Relaxed structures: CsLaS2

One point defect at a time was put into strained CsLaS2: S vacancy; Cs vacancy; La vacancy. The perfect cell has 28 atoms. Its lattice was held, and the atoms relaxed.

CsLaS2 (R-3m), under +2% of biaxial strain in the (0001) plane (on the ordered crystal's own axes), relaxed in PBEsol:
{"group": "R-3m", "cell": {"a": 4.368, "c": 23.436}, "sites": [["Cs", "3a", 0, 0, 0], ["La", "3b", 0, 0, 0.5], ["S", "6c", 0, 0, 0.2286]]}

A neutral S vacancy in CsLaS2 (R-3m), under +2% of biaxial strain in the (0001) plane (on the ordered crystal's own axes), 28-atom cell, spin-polarized, relaxed in PBEsol:
{"group": "R3", "cell": {"a": 11.558, "c": 23.436}, "sites": [["Cs", "3a", 0, 0, 0.9992], ["Cs", "9b", 0.0488, 0.2425, 0.6659], ["Cs", "9b", 0.1462, 0.716, 0.0001], ["La", "3a", 0, 0, 0.499], ["La", "9b", 0.0435, 0.2361, 0.1661], ["La", "9b", 0.1308, 0.7171, 0.5032], ["S", "3a", 0, 0, 0.2283], ["S", "9b", 0.0464, 0.2334, 0.8933], ["S", "9b", 0.0501, 0.2393, 0.4376], ["S", "9b", 0.14, 0.7121, 0.7708], ["S", "9b", 0.1463, 0.7176, 0.2305]]}

A neutral Cs vacancy in CsLaS2 (R-3m), under +2% of biaxial strain in the (0001) plane (on the ordered crystal's own axes), 28-atom cell, spin-polarized, relaxed in PBEsol:
{"group": "R-3", "cell": {"a": 11.558, "c": 23.436}, "sites": [["Cs", "18f", 0.0546, 0.2483, 0.6667], ["La", "3b", 0, 0, 0.5], ["La", "18f", 0.0489, 0.2375, 0.1654], ["S", "6c", 0, 0, 0.2284], ["S", "18f", 0.0485, 0.2379, 0.438], ["S", "18f", 0.0491, 0.2427, 0.893]]}

A neutral La vacancy in CsLaS2 (R-3m), under +2% of biaxial strain in the (0001) plane (on the ordered crystal's own axes), 28-atom cell, spin-polarized, relaxed in PBEsol:
{"group": "R-3", "cell": {"a": 11.558, "c": 23.436}, "sites": [["Cs", "3a", 0, 0, 0], ["Cs", "18f", 0.0547, 0.2291, 0.6606], ["La", "18f", 0.0436, 0.2353, 0.1664], ["S", "6c", 0, 0, 0.2285], ["S", "18f", 0.0448, 0.2369, 0.8964], ["S", "18f", 0.0573, 0.4483, 0.0995]]}
